Relaxed structures: Sn3Si5

In Sn3Si5, every Sn atom was replaced by C, Ge or Pb. Each began in the structure of Sn3Si5, and the atoms and the lattice relaxed within its symmetry.

Sn3Si5 (Pmm2), relaxed in PBE (VASP):
{"group": "Pmm2", "cell": {"a": 4.133, "b": 4.184, "c": 11.94}, "sites": [["Si", "1a", 0, 0, 0.7631], ["Si", "1b", 0, 0.5, 0.3923], ["Si", "1b", 0, 0.5, 0.8691], ["Si", "1d", 0.5, 0.5, 0.4994], ["Si", "1d", 0.5, 0.5, 0.9769], ["Sn", "1a", 0, 0, 0.2624], ["Sn", "1c", 0.5, 0, 0.1065], ["Sn", "1c", 0.5, 0, 0.6304]]}

Sn3Si5 (Pmm2), relaxed in r2SCAN+SOC (our DFT code):
{"group": "Pmm2", "cell": {"a": 4.103, "b": 4.144, "c": 11.828}, "sites": [["Si", "1a", 0, 0, 0.7621], ["Si", "1b", 0, 0.5, 0.3915], ["Si", "1b", 0, 0.5, 0.8694], ["Si", "1d", 0.5, 0.5, 0.4994], ["Si", "1d", 0.5, 0.5, 0.9781], ["Sn", "1a", 0, 0, 0.2621], ["Sn", "1c", 0.5, 0, 0.1073], ["Sn", "1c", 0.5, 0, 0.6301]]}

C3Si5 (Pmm2), unstable to distortion according to a learned potential, relaxed in PBEsol (our DFT code):
{"group": "Pmm2", "cell": {"a": 3.191, "b": 3.245, "c": 9.83}, "sites": [["C", "1a", 0, 0, 0.7615], ["C", "1b", 0, 0.5, 0.3854], ["C", "1b", 0, 0.5, 0.8507], ["Si", "1a", 0, 0, 0.282], ["Si", "1c", 0.5, 0, 0.1166], ["Si", "1c", 0.5, 0, 0.6563], ["Si", "1d", 0.5, 0.5, 0.4914], ["Si", "1d", 0.5, 0.5, 0.9561]]}

Ge3Si5 (Pmm2), relaxed in PBEsol (our DFT code):
{"group": "Pmm2", "cell": {"a": 3.898, "b": 3.901, "c": 11.025}, "sites": [["Ge", "1a", 0, 0, 0.2529], ["Ge", "1c", 0.5, 0, 0.121], ["Ge", "1c", 0.5, 0, 0.6261], ["Si", "1a", 0, 0, 0.7526], ["Si", "1b", 0, 0.5, 0.3788], ["Si", "1b", 0, 0.5, 0.8738], ["Si", "1d", 0.5, 0.5, 0.4996], ["Si", "1d", 0.5, 0.5, 0.9952]]}

Pb3Si5 (Pmm2), relaxed in PBE (VASP):
{"group": "Pmm2", "cell": {"a": 4.023, "b": 4.3, "c": 12.897}, "sites": [["Pb", "1a", 0, 0, 0.2744], ["Pb", "1c", 0.5, 0, 0.0918], ["Pb", "1c", 0.5, 0, 0.6323], ["Si", "1a", 0, 0, 0.7687], ["Si", "1b", 0, 0.5, 0.4041], ["Si", "1b", 0, 0.5, 0.8619], ["Si", "1d", 0.5, 0.5, 0.5036], ["Si", "1d", 0.5, 0.5, 0.9632]]}

Pb3Si5 (Pmm2), relaxed in r2SCAN+SOC (our DFT code):
{"group": "Pmm2", "cell": {"a": 4.056, "b": 4.228, "c": 12.446}, "sites": [["Pb", "1a", 0, 0, 0.2702], ["Pb", "1c", 0.5, 0, 0.0975], ["Pb", "1c", 0.5, 0, 0.6315], ["Si", "1a", 0, 0, 0.7662], ["Si", "1b", 0, 0.5, 0.3997], ["Si", "1b", 0, 0.5, 0.8646], ["Si", "1d", 0.5, 0.5, 0.5019], ["Si", "1d", 0.5, 0.5, 0.9684]]}

Pb3Si5 (Pmm2), held on the lattice of Sn3Si5, relaxed in PBEsol (our DFT code):
{"group": "Pmm2", "cell": {"a": 4.085, "b": 4.143, "c": 11.762}, "sites": [["Pb", "1a", 0, 0, 0.2686], ["Pb", "1c", 0.5, 0, 0.098], ["Pb", "1c", 0.5, 0, 0.6329], ["Si", "1a", 0, 0, 0.7676], ["Si", "1b", 0, 0.5, 0.4002], ["Si", "1b", 0, 0.5, 0.8656], ["Si", "1d", 0.5, 0.5, 0.5003], ["Si", "1d", 0.5, 0.5, 0.9666]]}
